Orthorhombic Hf2TiSe6 from first principles

Hf2TiSe6 was modelled from Hf2ZrO6 (Immm; itself made from HfO2 by substitution) by replacing Zr by Ti, then replacing O by Se.

Structure relaxed by PBE in the program VASP. Relaxed separately: the machine-learned potential MACE-MPA-0.

Computing times, on virtual CPUs of a shared server
Method | k-points | One run
PBE (VASP) | 7×7×7 | 4.3 min on 12 CPUs
MACE-MPA-0 | n/a | under 1 s on 1 CPU
One run is the wall time to compute the 9-atom cell from scratch, at fixed geometry with those k-points, plus any analysis of its bands, orbitals and charges, which differs between methods.

A machine-learned potential finds that this structure, once disturbed, distorts and gains at least 199 meV per atom. The density of states is a broadened average over interpolated bands, and can be 20% or more from the value at the Fermi level itself. The spins were started parallel, and another order may lie lower.

The crystal is orthorhombic, Immm (No. 71), with a = 4.858 Å, b = 6.573 Å, c = 12.781 Å. Its sites are Se 8l (0, 0.264, 0.3361), 4g (0, 0.269, 0); Ti 2c (0, 0, 1/2); Hf 4i (0, 0, 0.1654).

At 0 K, MACE-MPA-0 finds almost no stiffness against one strain.

Property | PBE | MACE-MPA-0
Formation energy (eV/atom) | −0.860 | −0.890
Spin moment per atom (μB) | 0.07 | n/a
Volume per atom (Å³) | 22.67 | 22.24
Density of states at E_F (states/eV per atom) | 0.54 | n/a

It has no band gap in PBE, and the states at the Fermi level are mainly Ti d and Se p.